Relaxed structures: Li3PSSe3

In Li3PSSe3, every S atom was replaced by O or Te. Each began in the structure of Li3PSSe3, and the atoms and the lattice relaxed within its symmetry.

Li3PSSe3 (Cm), relaxed in LDA (GPAW):
{"group": "Cm", "cell": {"a": 8.139, "b": 8.185, "c": 6.4, "beta": 128.66}, "sites": [["Li", "2a", 0.4907, 0.5, 0.004], ["Li", "4b", 0.4844, 0.2359, 0.4753], ["P", "2a", 0.4765, 0, 0.9924], ["S", "2a", 0.3755, 0, 0.2159], ["Se", "2a", 0.325, 0.5, 0.2604], ["Se", "4b", 0.3645, 0.2214, 0.7409]]}

Li3PSSe3 (Cm), relaxed in optB88-vdW (SIESTA):
{"group": "Cm", "cell": {"a": 8.299, "b": 8.359, "c": 6.594, "beta": 128.08}, "sites": [["Li", "2a", 0.492, 0.5, 0.0005], ["Li", "4b", 0.483, 0.2373, 0.4766], ["P", "2a", 0.4772, 0, 0.9931], ["S", "2a", 0.3788, 0, 0.2198], ["Se", "2a", 0.3259, 0.5, 0.2531], ["Se", "4b", 0.3628, 0.2223, 0.7426]]}

Li3POSe3 (Cm), relaxed in r2SCAN (our DFT code):
{"group": "Cm", "cell": {"a": 8.247, "b": 8.215, "c": 6.082, "beta": 130.75}, "sites": [["Li", "2a", 0.0636, 0, 0.9348], ["Li", "4b", 0.4549, 0.2001, 0.4413], ["O", "2a", 0.386, 0, 0.206], ["P", "2a", 0.471, 0, 0.0381], ["Se", "2a", 0.3215, 0.5, 0.3183], ["Se", "4b", 0.3569, 0.2196, 0.7627]]}

Li3POSe3 (Cm), relaxed in LDA (GPAW):
{"group": "Cm", "cell": {"a": 8.069, "b": 8.229, "c": 5.897, "beta": 131.5}, "sites": [["Li", "2a", 0.0589, 0, 0.9621], ["Li", "4b", 0.4539, 0.2024, 0.4295], ["O", "2a", 0.3805, 0, 0.2055], ["P", "2a", 0.4687, 0, 0.0333], ["Se", "2a", 0.3321, 0.5, 0.3372], ["Se", "4b", 0.3588, 0.2211, 0.754]]}

Li3PTeSe3 (Cm), relaxed in PBEsol (our DFT code):
{"group": "Cm", "cell": {"a": 8.711, "b": 8.62, "c": 6.546, "beta": 129.42}, "sites": [["Li", "2a", 0.0013, 0, 0.0427], ["Li", "4b", 0.4725, 0.228, 0.4905], ["P", "2a", 0.0127, 0.5, 0.0177], ["Se", "2a", 0.1154, 0.5, 0.7833], ["Se", "4b", 0.1195, 0.2884, 0.271], ["Te", "2a", 0.1472, 0, 0.7282]]}

Li3PTeSe3 (Cm), relaxed in LDA (GPAW):
{"group": "Cm", "cell": {"a": 8.565, "b": 8.482, "c": 6.492, "beta": 129.01}, "sites": [["Li", "2a", 0.0041, 0, 0.0406], ["Li", "4b", 0.4716, 0.2271, 0.4922], ["P", "2a", 0.0128, 0.5, 0.0173], ["Se", "2a", 0.1197, 0.5, 0.7849], ["Se", "4b", 0.1176, 0.286, 0.2707], ["Te", "2a", 0.1455, 0, 0.7263]]}

Li3PTeSe3 (Cm), relaxed in optB88-vdW (SIESTA):
{"group": "Cm", "cell": {"a": 8.736, "b": 8.695, "c": 6.742, "beta": 128.57}, "sites": [["Li", "2a", 0.4992, 0.5, 0.0386], ["Li", "4b", 0.4767, 0.2278, 0.4931], ["P", "2a", 0.0106, 0.5, 0.0169], ["Se", "2a", 0.1152, 0.5, 0.7819], ["Se", "4b", 0.1202, 0.2853, 0.2678], ["Te", "2a", 0.1417, 0, 0.7356]]}
